Relaxed structures from a DFT study of W on B's site in BN (P63/mmc)

They can include metastable forms and reference structures, such as a clean host or a free molecule. Learned potentials proposed many of the starting structures, and made any amorphous part.

A periodic cell (B47N48W, charge -3, net moment 2 μB), relaxed in DD-RSH-CAM:
96
Lattice="3.7508 -6.4965 6.5286 -7.5016 0 6.5286 -5.001 -8.662 0" pbc="T T T"
N -0.001 -1.448 1.635
B -1.277 -0.718 1.575
B -3.722 -9.371 1.694
B -1.261 -5.056 1.692
N -1.252 -3.609 1.677
B -2.506 -2.883 1.715
B -0.001 -2.873 1.65
N -2.521 -1.457 1.708
B -2.485 -7.253 1.796
N -2.496 -5.775 1.761
B -3.778 -5.034 1.812
N -3.748 -3.583 1.751
N -3.658 -7.992 1.859
N -5.006 -5.681 1.869
B -3.759 -12.257 4.842
N -2.538 -11.523 4.804
B -2.516 -10.112 4.84
B -8.76 -7.927 4.849
B -7.497 -5.777 4.846
B -5.017 -1.453 4.843
N -5.022 -11.541 4.855
B -7.515 -10.1 4.878
B -5.011 -10.099 4.856
N -8.756 -9.386 4.875
N -6.261 -9.38 4.873
N -3.766 -9.375 4.861
N -1.252 -9.383 4.882
B -6.251 -7.936 4.858
B -3.757 -7.939 4.854
B -1.244 -7.947 4.899
N -7.494 -7.217 4.852
N -5.003 -7.219 4.892
N -2.5 -7.22 4.901
N 0.002 -7.218 4.909
B -5.001 -5.782 4.856
B -2.5 -5.78 4.897
B 0.009 -5.766 4.9
N -6.247 -5.059 4.876
N -3.749 -5.059 4.898
N -1.257 -5.051 4.9
N 1.232 -5.04 4.877
B -6.25 -3.62 4.86
B -3.755 -3.618 4.885
B -1.259 -3.607 4.884
N -4.999 -2.905 4.865
N -2.509 -2.887 4.893
B -1.271 -12.279 5.079
W -1.108 -13.63 6.846
N -2.622 -14.502 7.889
B -3.772 -13.739 8.097
N -6.255 -12.275 8.166
N -3.761 -12.272 8.158
B -7.496 -11.556 8.172
B -4.991 -11.559 8.163
B -2.479 -11.538 8.228
N -9.976 -10.132 8.181
N -7.489 -10.112 8.161
N -5 -10.104 8.158
N -2.517 -10.078 8.199
B -8.74 -9.391 8.195
B -6.243 -9.388 8.161
B -3.754 -9.373 8.167
B -1.257 -9.379 8.227
N -8.708 -7.949 8.24
N -6.237 -7.942 8.159
N -3.757 -7.93 8.164
N -1.263 -7.937 8.204
B -7.485 -7.221 8.195
B -4.998 -7.211 8.165
B -2.506 -7.216 8.196
B -0.012 -7.22 8.217
N -7.498 -5.775 8.189
N -5.007 -5.771 8.164
N -2.514 -5.777 8.182
N -0.039 -5.782 8.218
B -3.754 -5.056 8.184
B -1.266 -5.058 8.208
B -6.255 -5.047 8.178
N -6.248 -3.61 8.17
N -3.743 -3.619 8.159
B -4.989 -2.896 8.177
N -8.753 -13.715 11.211
N -2.495 -7.262 11.335
N -6.225 -13.703 11.371
B -6.246 -12.27 11.353
N -7.478 -11.533 11.37
N -4.987 -11.548 11.358
B -7.493 -10.119 11.388
B -4.997 -10.111 11.374
N -6.243 -9.384 11.387
N -3.747 -9.401 11.373
B -3.741 -7.952 11.369
B -6.234 -7.939 11.414
N -4.996 -7.238 11.402
B -4.974 -5.759 11.498
B -7.519 -14.45 11.614

A periodic cell (B47N48W, charge -2, net moment 1 μB), relaxed in HSE06:
96
Lattice="3.7508 -6.4965 6.5286 -7.5016 0 6.5286 -5.001 -8.662 0" pbc="T T T"
B -3.755 -5.016 1.62
B -1.282 -0.737 1.617
B -3.725 -9.388 1.724
N -3.674 -7.986 1.722
B -2.486 -7.24 1.724
N -2.496 -5.772 1.656
B -1.255 -5.056 1.677
N -1.251 -3.61 1.7
B 0 -2.883 1.676
N 0 -1.452 1.653
N -3.749 -3.582 1.787
B -2.504 -2.885 1.772
N -2.522 -1.459 1.781
B -3.766 -12.262 4.84
N -2.53 -11.534 4.84
N 1.221 -5.037 4.84
N -5.021 -11.538 4.86
B -7.51 -10.1 4.904
B -5.009 -10.099 4.877
B -2.509 -10.113 4.878
N -8.755 -9.381 4.905
N -6.258 -9.378 4.896
N -3.76 -9.377 4.886
N -1.252 -9.384 4.917
B -8.751 -7.93 4.869
B -6.249 -7.936 4.881
B -3.752 -7.939 4.884
B -1.245 -7.944 4.919
N -7.493 -7.215 4.876
N -5 -7.217 4.9
N -2.5 -7.218 4.914
N -0.001 -7.218 4.919
B -7.495 -5.774 4.867
B -4.998 -5.779 4.892
B -2.501 -5.777 4.905
B 0.003 -5.765 4.884
N -6.245 -5.056 4.889
N -3.751 -5.055 4.91
N -1.26 -5.048 4.896
B -6.249 -3.615 4.887
B -3.753 -3.612 4.912
B -1.259 -3.605 4.889
N -4.999 -2.896 4.91
N -2.508 -2.883 4.915
B -5.009 -1.449 4.891
W -1.147 -13.779 6.737
N -2.617 -14.524 7.885
N -1.234 -12.122 7.881
B -3.772 -13.74 8.049
B -2.49 -11.517 8.05
N -3.749 -12.272 8.051
B -4.99 -11.557 8.135
N -6.25 -12.272 8.167
B -7.496 -11.554 8.189
N -7.492 -10.111 8.194
N -5 -10.106 8.169
N -2.515 -10.077 8.232
B -8.742 -9.39 8.245
B -6.246 -9.387 8.186
B -3.756 -9.371 8.205
N -6.242 -7.943 8.188
N -3.758 -7.93 8.202
B -7.488 -7.22 8.217
B -5.001 -7.211 8.191
B -2.508 -7.212 8.219
N -7.498 -5.776 8.198
N -5.006 -5.773 8.174
N -2.511 -5.774 8.187
N -0.031 -5.777 8.224
B -6.253 -5.051 8.197
B -3.755 -5.055 8.193
B -1.263 -5.054 8.203
N -6.248 -3.613 8.198
N -3.744 -3.617 8.18
B -4.991 -2.899 8.221
N -9.979 -10.132 8.262
B -1.256 -9.372 8.267
N -8.719 -7.947 8.265
N -1.264 -7.932 8.254
B -0.012 -7.218 8.262
N -8.744 -13.721 11.11
B -7.501 -14.436 11.434
N -6.224 -13.7 11.358
B -6.243 -12.262 11.37
N -7.484 -11.54 11.396
N -4.987 -11.546 11.381
B -7.497 -10.116 11.424
B -5 -10.107 11.402
N -6.247 -9.386 11.42
N -3.747 -9.397 11.399
B -3.754 -7.953 11.386
B -6.241 -7.94 11.428
N -5.001 -7.239 11.404
N -2.5 -7.25 11.374
B -8.766 -12.295 11.511
B -4.988 -5.751 11.509

A periodic cell (B47N48W, charge -2, net moment 1 μB), relaxed in DD-RSH-CAM:
96
Lattice="3.7508 -6.4965 6.5286 -7.5016 0 6.5286 -5.001 -8.662 0" pbc="T T T"
B -3.756 -5.014 1.621
B -1.285 -0.736 1.619
B -3.72 -9.389 1.732
N -3.667 -7.991 1.739
B -2.483 -7.243 1.731
N -2.496 -5.774 1.659
B -1.257 -5.057 1.677
N -1.25 -3.61 1.695
B 0 -2.882 1.676
N 0.001 -1.45 1.657
N -3.75 -3.578 1.767
B -2.505 -2.884 1.756
N -2.525 -1.46 1.764
B -3.765 -12.263 4.851
N -5.02 -11.538 4.861
N -2.528 -11.534 4.853
B -7.51 -10.099 4.896
B -5.009 -10.099 4.874
B -2.509 -10.113 4.879
N -8.756 -9.381 4.898
N -6.258 -9.378 4.89
N -3.759 -9.377 4.883
N -1.25 -9.385 4.91
B -8.752 -7.929 4.872
B -6.249 -7.935 4.879
B -3.751 -7.939 4.878
B -1.244 -7.945 4.911
N -7.494 -7.215 4.878
N -5 -7.217 4.897
N -2.499 -7.218 4.905
N 0.001 -7.218 4.913
B -7.496 -5.774 4.869
B -4.998 -5.779 4.887
B -2.5 -5.777 4.896
B 0.004 -5.765 4.884
N -6.245 -5.057 4.886
N -3.75 -5.055 4.901
N -1.259 -5.048 4.89
N 1.223 -5.037 4.853
B -6.25 -3.615 4.884
B -3.753 -3.612 4.902
B -1.258 -3.605 4.884
N -5 -2.896 4.902
N -2.509 -2.883 4.904
B -5.01 -1.449 4.888
W -1.146 -13.77 6.755
N -2.618 -14.524 7.901
N -1.234 -12.12 7.899
B -3.771 -13.741 8.053
N -3.75 -12.272 8.06
B -4.989 -11.557 8.139
B -2.49 -11.517 8.053
N -6.25 -12.273 8.17
B -7.496 -11.556 8.192
N -7.49 -10.113 8.197
N -5 -10.106 8.172
N -2.517 -10.075 8.221
B -8.739 -9.392 8.242
B -6.245 -9.388 8.189
B -3.756 -9.37 8.201
N -6.242 -7.943 8.191
N -3.759 -7.93 8.201
N -1.265 -7.93 8.24
B -7.488 -7.22 8.218
B -5.002 -7.211 8.194
B -2.51 -7.212 8.213
B -0.014 -7.217 8.247
N -7.498 -5.776 8.201
N -5.006 -5.773 8.18
N -2.513 -5.774 8.188
N -0.033 -5.776 8.215
B -6.254 -5.052 8.202
B -3.756 -5.055 8.195
B -1.265 -5.055 8.2
N -6.249 -3.614 8.202
N -3.745 -3.617 8.184
B -4.991 -2.9 8.222
N -9.976 -10.134 8.259
B -1.258 -9.37 8.25
N -8.716 -7.948 8.26
N -8.743 -13.722 11.122
B -7.504 -14.435 11.434
N -6.227 -13.699 11.369
B -6.244 -12.261 11.378
N -7.486 -11.541 11.403
N -4.988 -11.546 11.386
B -7.497 -10.118 11.423
B -5 -10.107 11.403
N -6.248 -9.386 11.418
N -3.748 -9.397 11.4
B -3.756 -7.953 11.391
B -6.239 -7.94 11.427
N -5 -7.238 11.41
N -2.502 -7.249 11.38
B -8.767 -12.299 11.523
B -4.985 -5.749 11.521

A periodic cell (B47N48W, charge +3), relaxed in HSE06:
96
Lattice="3.7508 -6.4965 6.5286 -7.5016 0 6.5286 -5.001 -8.662 0" pbc="T T T"
N -3.747 -3.588 1.533
B -2.492 -2.894 1.528
N -2.519 -1.461 1.527
B -3.712 -9.483 1.617
B -2.397 -7.204 1.624
N -2.495 -5.774 1.606
B -3.692 -4.986 1.598
B -1.225 -5.048 1.579
N -1.248 -3.612 1.559
B 0.008 -2.914 1.577
N 0.001 -1.451 1.598
B -1.28 -0.81 1.585
N -6.378 -8.007 1.764
N -3.628 -8.013 1.794
N -5.008 -5.636 1.781
W -5.012 -7.215 2.627
N -5 -7.219 4.748
B -3.748 -12.275 4.905
N -2.498 -11.553 4.919
N -5.001 -11.549 4.915
B -7.516 -10.113 4.925
B -5 -10.121 4.941
B -2.484 -10.119 4.923
N -8.754 -9.383 4.908
N -6.252 -9.386 4.936
N -3.747 -9.388 4.939
N -1.247 -9.386 4.904
B -8.771 -7.945 4.921
B -1.23 -7.947 4.911
N -7.506 -7.217 4.934
N -2.494 -7.218 4.933
N 0.004 -7.218 4.888
B -7.516 -5.766 4.931
B -2.487 -5.767 4.936
B 0.004 -5.776 4.894
N -1.25 -5.052 4.906
N 1.25 -5.053 4.901
N -6.254 -5.048 4.927
N -3.749 -5.049 4.935
B -6.257 -3.589 4.91
B -3.752 -3.592 4.923
B -1.251 -3.609 4.912
N -5.002 -2.885 4.901
N -2.501 -2.886 4.912
B -5.008 -1.44 4.894
B -6.304 -7.969 4.956
B -3.696 -7.971 4.955
B -5.002 -5.712 4.952
B -3.859 -13.694 8.13
N -6.262 -12.27 8.133
N -3.765 -12.264 8.137
B -7.509 -11.552 8.143
B -5.035 -11.532 8.125
B -2.574 -11.469 8.136
N -9.979 -10.138 8.114
N -7.498 -10.109 8.137
N -5.009 -10.099 8.122
N -2.522 -10.071 8.088
B -8.729 -9.399 8.126
B -6.255 -9.38 8.133
B -3.779 -9.355 8.109
B -1.259 -9.363 8.08
N -8.714 -7.946 8.114
N -6.241 -7.939 8.116
N -3.76 -7.927 8.107
N -1.26 -7.936 8.09
B -7.469 -7.214 8.121
B -5.002 -7.208 8.137
B -2.513 -7.211 8.116
B -0.023 -7.223 8.076
N -7.497 -5.775 8.122
N -5.007 -5.773 8.134
N -2.517 -5.776 8.127
N -0.043 -5.776 8.088
B -6.247 -5.056 8.136
B -3.759 -5.057 8.145
B -1.291 -5.045 8.115
N -6.25 -3.615 8.127
N -3.748 -3.621 8.143
B -4.988 -2.921 8.127
B -7.507 -14.437 11.419
N -8.752 -13.716 11.425
N -6.254 -13.715 11.442
B -8.748 -12.276 11.423
B -6.255 -12.272 11.426
N -7.5 -11.551 11.428
N -5 -11.55 11.432
B -7.494 -10.109 11.413
B -5.002 -10.102 11.412
N -6.249 -9.384 11.404
N -3.752 -9.381 11.417
B -6.247 -7.941 11.402
B -3.753 -7.936 11.407
N -5 -7.217 11.411
N -2.502 -7.217 11.421
B -5 -5.775 11.411

A periodic cell (B47N48W, charge +2, atomic moments summing to 0.9 μB), relaxed in HSE06:
96
Lattice="3.7508 -6.4965 6.5286 -7.5016 0 6.5286 -5.001 -8.662 0" pbc="T T T"
N -3.75 -3.591 1.521
B -2.497 -2.892 1.515
N -2.519 -1.461 1.499
B -3.706 -9.468 1.649
N -6.362 -8 1.644
B -2.432 -7.217 1.615
N -2.501 -5.777 1.594
B -1.241 -5.052 1.573
B -3.716 -5.002 1.606
N -1.25 -3.613 1.558
B 0.004 -2.906 1.592
N 0.004 -1.45 1.62
B -1.278 -0.781 1.561
N -3.627 -8.027 1.819
N -5.016 -5.623 1.836
W -5.037 -7.254 2.71
B -3.747 -12.275 4.897
N -2.498 -11.552 4.905
N -5 -11.55 4.916
B -7.514 -10.111 4.913
B -2.486 -10.118 4.927
N -8.753 -9.383 4.888
N -6.251 -9.386 4.949
N -1.248 -9.385 4.896
B -8.768 -7.944 4.905
B -1.233 -7.946 4.91
N -7.505 -7.216 4.944
N -4.999 -7.217 4.872
N 0.003 -7.218 4.871
B 0.004 -5.775 4.882
N -1.25 -5.052 4.906
N 1.251 -5.053 4.879
B -6.256 -3.591 4.924
B -3.752 -3.594 4.931
B -1.251 -3.608 4.908
N -5.002 -2.885 4.903
N -2.501 -2.885 4.906
B -5.006 -1.44 4.879
B -5 -10.12 4.956
N -3.747 -9.389 4.973
B -6.294 -7.963 4.984
B -3.702 -7.966 5.007
N -2.494 -7.217 4.965
B -7.515 -5.765 4.95
B -2.488 -5.767 4.957
B -5.001 -5.719 5.013
N -6.255 -5.047 4.974
N -3.748 -5.048 4.977
B -3.825 -13.705 8.099
N -6.256 -12.269 8.132
B -7.503 -11.553 8.139
B -5.021 -11.536 8.137
N -9.973 -10.146 8.105
N -7.496 -10.111 8.132
N -5.008 -10.099 8.13
N -2.524 -10.061 8.091
B -8.733 -9.398 8.114
B -6.254 -9.38 8.132
B -3.776 -9.355 8.108
B -1.258 -9.363 8.074
N -8.722 -7.948 8.092
N -6.245 -7.938 8.114
N -3.761 -7.923 8.105
N -1.259 -7.933 8.075
B -7.481 -7.215 8.111
B -5.005 -7.208 8.137
B -2.509 -7.21 8.108
B -0.016 -7.219 8.05
N -7.502 -5.776 8.118
N -5.008 -5.772 8.134
N -2.513 -5.775 8.124
N -0.037 -5.774 8.057
B -6.254 -5.055 8.138
B -3.757 -5.058 8.143
B -1.279 -5.047 8.106
N -6.252 -3.616 8.136
N -3.744 -3.622 8.139
B -4.988 -2.92 8.125
N -3.758 -12.262 8.157
B -2.556 -11.469 8.179
B -7.506 -14.437 11.397
N -8.752 -13.716 11.397
N -6.253 -13.715 11.417
B -8.749 -12.276 11.406
B -6.255 -12.272 11.413
N -7.5 -11.551 11.406
N -5.002 -11.548 11.43
B -7.496 -10.109 11.399
B -5.002 -10.102 11.407
N -6.25 -9.384 11.385
N -3.752 -9.381 11.412
B -6.247 -7.941 11.384
B -3.752 -7.936 11.391
N -5.001 -7.217 11.384
N -2.501 -7.217 11.397
B -4.999 -5.775 11.393

A periodic cell (B47N48W, charge +1, atomic moments summing to 1.8 μB), relaxed in HSE06:
96
Lattice="3.7508 -6.4965 6.5286 -7.5016 0 6.5286 -5.001 -8.662 0" pbc="T T T"
N -3.623 -8.014 1.483
B -3.715 -9.434 1.636
B -2.439 -7.225 1.645
N 0.002 -1.448 1.639
N -2.496 -5.775 1.651
B -1.242 -5.053 1.688
B -3.729 -5.008 1.662
N -1.248 -3.611 1.716
B 0.003 -2.895 1.678
B -1.278 -0.763 1.654
N -3.746 -3.587 1.784
B -2.497 -2.889 1.775
N -2.518 -1.459 1.777
B -3.763 -12.264 4.812
N -2.505 -11.545 4.795
N 1.244 -5.051 4.797
N -5.002 -11.548 4.883
B -7.497 -10.108 4.931
B -5.002 -10.103 4.904
B -2.505 -10.093 4.865
N -8.751 -9.384 4.91
N -6.25 -9.384 4.923
N -3.751 -9.382 4.9
N -1.25 -9.383 4.895
B -8.738 -7.945 4.869
B -6.247 -7.94 4.917
B -3.753 -7.937 4.92
B -1.254 -7.938 4.915
N -7.499 -7.219 4.897
N -5 -7.218 4.924
N -2.501 -7.218 4.927
N 0 -7.218 4.9
B -7.497 -5.776 4.892
B -5 -5.777 4.928
B -2.504 -5.776 4.934
B -0.013 -5.778 4.873
N -6.251 -5.053 4.914
N -3.751 -5.054 4.941
N -1.252 -5.053 4.919
B -6.249 -3.613 4.907
B -3.749 -3.612 4.942
B -1.253 -3.61 4.917
N -5 -2.889 4.928
N -2.499 -2.888 4.945
B -4.991 -1.453 4.886
W -1.242 -13.717 6.945
N -2.625 -14.506 7.995
N -1.252 -12.127 7.997
N -3.756 -12.267 8.14
B -3.809 -13.717 8.154
N -6.254 -12.271 8.18
B -7.499 -11.552 8.18
B -5.008 -11.544 8.174
B -2.527 -11.497 8.159
N -9.975 -10.137 8.24
N -7.491 -10.112 8.193
N -5.002 -10.103 8.189
B -8.733 -9.394 8.226
B -6.247 -9.384 8.188
B -3.764 -9.365 8.219
N -8.712 -7.949 8.25
N -6.24 -7.941 8.193
N -3.756 -7.93 8.199
B -7.478 -7.218 8.217
B -5 -7.214 8.18
B -2.507 -7.216 8.211
N -7.498 -5.775 8.202
N -5.005 -5.773 8.178
N -2.513 -5.776 8.197
B -6.253 -5.053 8.183
B -3.756 -5.057 8.169
B -1.272 -5.05 8.208
N -6.249 -3.613 8.19
N -3.744 -3.62 8.187
B -4.991 -2.908 8.203
N -2.517 -10.073 8.263
B -1.255 -9.371 8.28
N -1.26 -7.935 8.258
B -0.014 -7.221 8.273
N -0.037 -5.777 8.251
B -7.465 -14.459 11.266
N -8.752 -13.715 11.292
N -6.245 -13.714 11.327
B -6.24 -12.265 11.334
B -8.753 -12.23 11.26
N -7.497 -11.545 11.321
B -3.751 -7.954 11.345
N -5.003 -7.224 11.327
N -2.498 -7.225 11.337
B -5.038 -5.795 11.263
N -5 -11.549 11.394
B -7.502 -10.095 11.39
B -5.001 -10.106 11.405
N -6.252 -9.384 11.415
N -3.751 -9.385 11.407
B -6.261 -7.946 11.394

A periodic cell (B47N48W, atomic moments summing to 0.9 μB), relaxed in HSE06:
96
Lattice="3.7508 -6.4965 6.5286 -7.5016 0 6.5286 -5.001 -8.662 0" pbc="T T T"
N -3.626 -8.039 1.382
B -3.714 -9.441 1.588
B -2.461 -7.238 1.583
N -2.511 -5.78 1.604
B -3.753 -5.012 1.597
N 0.001 -1.454 1.615
B -1.275 -0.741 1.632
B -1.257 -5.058 1.673
N -1.254 -3.615 1.708
B -0.002 -2.895 1.672
N -3.75 -3.587 1.761
B -2.502 -2.885 1.762
N -2.514 -1.455 1.775
B -3.766 -12.271 4.846
N -2.507 -11.544 4.793
N -5.009 -11.545 4.877
B -7.502 -10.107 4.913
B -5.005 -10.104 4.888
B -2.505 -10.1 4.857
N -8.754 -9.384 4.893
N -6.254 -9.383 4.907
N -3.754 -9.382 4.888
N -1.251 -9.384 4.889
B -8.741 -7.943 4.85
B -6.249 -7.941 4.896
B -3.752 -7.939 4.905
B -1.25 -7.938 4.924
N -7.499 -7.219 4.881
N -5.001 -7.22 4.908
N -2.502 -7.219 4.921
N -0.001 -7.218 4.949
B -7.498 -5.777 4.876
B -5.001 -5.779 4.909
B -2.503 -5.776 4.925
B -0.003 -5.771 4.93
N -6.25 -5.057 4.898
N -3.753 -5.055 4.924
N -1.256 -5.052 4.924
N 1.236 -5.042 4.906
B -6.251 -3.615 4.895
B -3.753 -3.613 4.926
B -1.256 -3.61 4.913
N -5.002 -2.89 4.914
N -2.505 -2.887 4.931
B -4.999 -1.45 4.875
W -1.236 -13.706 6.835
N -1.275 -12.108 7.894
N -2.604 -14.493 7.991
B -3.787 -13.722 8.133
N -3.758 -12.262 8.115
B -2.531 -11.485 8.111
N -6.253 -12.27 8.177
B -7.498 -11.554 8.182
B -5.004 -11.543 8.167
N -9.974 -10.145 8.233
N -7.492 -10.112 8.194
N -5.004 -10.099 8.195
B -8.736 -9.397 8.217
B -6.249 -9.381 8.2
B -3.767 -9.358 8.232
N -8.722 -7.95 8.23
N -6.244 -7.938 8.212
N -3.758 -7.923 8.219
B -7.487 -7.22 8.223
B -5.004 -7.209 8.204
B -2.505 -7.213 8.225
N -7.505 -5.778 8.209
N -5.009 -5.772 8.183
N -2.511 -5.774 8.199
B -6.258 -5.054 8.2
B -3.757 -5.06 8.181
B -1.266 -5.051 8.21
N -6.252 -3.615 8.197
N -3.743 -3.623 8.186
B -4.991 -2.913 8.209
N -2.523 -10.061 8.262
B -1.257 -9.367 8.272
N -1.258 -7.93 8.264
B -0.008 -7.215 8.273
N -0.031 -5.772 8.253
N -8.741 -13.708 11.198
B -8.748 -12.24 11.249
B -7.473 -14.449 11.255
N -6.239 -13.711 11.3
B -6.24 -12.265 11.313
N -7.492 -11.541 11.297
N -2.5 -7.226 11.337
N -4.997 -11.551 11.381
B -7.5 -10.096 11.386
B -5.001 -10.107 11.408
N -6.25 -9.386 11.427
N -3.75 -9.392 11.409
B -3.759 -7.953 11.386
N -4.999 -7.237 11.441
B -6.249 -7.941 11.456
B -5 -5.774 11.534

A periodic cell (B47N48W, charge -1), relaxed in HSE06:
96
Lattice="3.7508 -6.4965 6.5286 -7.5016 0 6.5286 -5.001 -8.662 0" pbc="T T T"
N -3.613 -8.019 1.339
B -3.712 -9.414 1.556
B -2.456 -7.237 1.561
N -2.498 -5.775 1.588
B -3.746 -5.01 1.576
N 0.002 -1.447 1.581
B -1.284 -0.747 1.572
B -1.252 -5.056 1.671
N -1.248 -3.611 1.713
B 0.002 -2.885 1.666
N -3.747 -3.587 1.788
B -2.5 -2.887 1.78
N -2.517 -1.459 1.783
B -3.766 -12.262 4.838
N -2.521 -11.539 4.837
N 1.231 -5.041 4.838
N -5.014 -11.541 4.874
B -7.507 -10.101 4.928
B -5.007 -10.099 4.893
B -2.505 -10.108 4.886
N -8.754 -9.382 4.929
N -6.255 -9.38 4.917
N -3.756 -9.38 4.898
N -1.25 -9.385 4.92
B -8.752 -7.934 4.892
B -6.249 -7.938 4.904
B -3.75 -7.94 4.907
B -1.247 -7.943 4.926
N -7.495 -7.217 4.895
N -4.999 -7.218 4.908
N -2.499 -7.219 4.924
N 0.001 -7.218 4.923
B -7.494 -5.776 4.885
B -4.997 -5.778 4.913
B -2.5 -5.776 4.924
B 0 -5.77 4.895
N -6.244 -5.057 4.906
N -3.749 -5.055 4.929
N -1.255 -5.05 4.915
B -6.247 -3.615 4.905
B -3.752 -3.611 4.935
B -1.257 -3.607 4.908
N -4.999 -2.893 4.93
N -2.505 -2.885 4.939
B -5.007 -1.447 4.912
W -1.248 -13.716 6.732
N -2.642 -14.52 7.847
N -1.25 -12.104 7.847
B -3.795 -13.732 8.075
N -3.753 -12.27 8.084
B -2.508 -11.502 8.078
N -6.251 -12.272 8.2
B -7.497 -11.555 8.212
B -4.997 -11.552 8.173
N -9.976 -10.135 8.243
N -7.489 -10.113 8.221
N -5 -10.105 8.208
B -8.735 -9.394 8.238
B -6.245 -9.386 8.22
B -3.76 -9.368 8.246
N -6.24 -7.942 8.224
N -3.757 -7.93 8.235
B -7.483 -7.22 8.236
B -5 -7.212 8.217
B -2.507 -7.213 8.25
N -7.499 -5.776 8.212
N -5.006 -5.773 8.19
N -2.512 -5.776 8.213
B -6.254 -5.052 8.207
B -3.755 -5.057 8.205
B -1.268 -5.053 8.236
N -6.249 -3.612 8.202
N -3.743 -3.619 8.2
B -4.989 -2.904 8.225
N -2.517 -10.073 8.27
B -1.255 -9.372 8.294
N -8.714 -7.948 8.25
N -1.261 -7.934 8.29
B -0.012 -7.22 8.289
N -0.035 -5.778 8.261
N -8.753 -13.716 11.087
B -7.507 -14.434 11.428
N -6.232 -13.703 11.377
B -8.752 -12.277 11.408
B -6.237 -12.265 11.371
N -7.482 -11.541 11.372
N -4.988 -11.547 11.393
B -7.497 -10.111 11.425
B -4.998 -10.108 11.413
N -6.247 -9.387 11.435
N -3.746 -9.397 11.412
B -3.749 -7.956 11.386
B -6.245 -7.943 11.428
N -4.999 -7.24 11.378
N -2.502 -7.242 11.39
B -4.997 -5.772 11.406

A periodic cell (B47N48W, charge -2, atomic moments summing to 0.8 μB), relaxed in HSE06:
96
Lattice="3.7508 -6.4965 6.5286 -7.5016 0 6.5286 -5.001 -8.662 0" pbc="T T T"
N -3.661 -7.997 1.539
B -3.722 -9.392 1.649
B -2.484 -7.241 1.642
N -2.498 -5.774 1.622
B -3.761 -5.025 1.626
N 0.001 -1.451 1.627
B -1.276 -0.726 1.641
B -1.258 -5.056 1.665
N -1.251 -3.61 1.702
B 0 -2.883 1.666
N -3.748 -3.588 1.792
B -2.504 -2.885 1.773
N -2.515 -1.458 1.789
B -3.766 -12.262 4.815
N -2.527 -11.534 4.816
N 1.221 -5.038 4.813
N -5.019 -11.538 4.852
B -7.509 -10.099 4.92
B -5.008 -10.098 4.88
B -2.509 -10.111 4.864
N -8.753 -9.382 4.916
N -6.256 -9.378 4.911
N -3.758 -9.377 4.884
N -1.251 -9.385 4.903
B -8.751 -7.929 4.87
B -6.248 -7.936 4.893
B -3.751 -7.939 4.898
B -1.244 -7.945 4.913
N -7.491 -7.215 4.881
N -4.998 -7.217 4.917
N -2.499 -7.219 4.92
N 0 -7.219 4.906
B -7.494 -5.775 4.868
B -4.997 -5.779 4.907
B -2.5 -5.777 4.915
B 0 -5.767 4.871
N -6.243 -5.057 4.899
N -3.749 -5.055 4.927
N -1.259 -5.049 4.896
B -6.248 -3.616 4.89
B -3.752 -3.612 4.926
B -1.258 -3.605 4.893
N -4.998 -2.896 4.916
N -2.506 -2.884 4.931
B -5.009 -1.447 4.894
W -1.237 -13.74 6.704
N -1.248 -12.139 7.943
N -2.598 -14.5 7.979
B -3.768 -13.739 8.12
N -3.752 -12.271 8.098
B -2.493 -11.517 8.113
N -6.25 -12.273 8.182
B -7.496 -11.555 8.197
B -4.992 -11.555 8.159
N -7.491 -10.112 8.198
N -5 -10.105 8.184
B -8.741 -9.391 8.236
B -6.246 -9.387 8.193
B -3.756 -9.37 8.226
N -6.242 -7.942 8.193
N -3.756 -7.929 8.214
B -7.489 -7.221 8.216
B -5 -7.212 8.197
B -2.503 -7.214 8.236
N -7.5 -5.777 8.192
N -5.006 -5.773 8.176
N -2.511 -5.776 8.198
B -6.255 -5.052 8.194
B -3.755 -5.056 8.196
B -1.264 -5.056 8.223
N -6.249 -3.613 8.192
N -3.743 -3.618 8.186
B -4.99 -2.9 8.221
N -9.978 -10.133 8.254
N -2.516 -10.075 8.267
B -1.254 -9.374 8.287
N -8.72 -7.947 8.254
N -1.258 -7.933 8.274
B -0.006 -7.217 8.284
N -0.03 -5.776 8.257
N -8.751 -13.719 11.11
B -6.24 -12.266 11.349
N -6.224 -13.702 11.353
N -7.48 -11.538 11.357
N -4.986 -11.547 11.367
B -7.495 -10.115 11.398
B -4.997 -10.109 11.386
N -6.246 -9.387 11.4
N -3.745 -9.398 11.389
B -3.749 -7.953 11.37
B -6.241 -7.943 11.405
N -5 -7.244 11.37
N -2.497 -7.247 11.373
B -7.504 -14.432 11.477
B -8.757 -12.284 11.48
B -4.997 -5.765 11.476
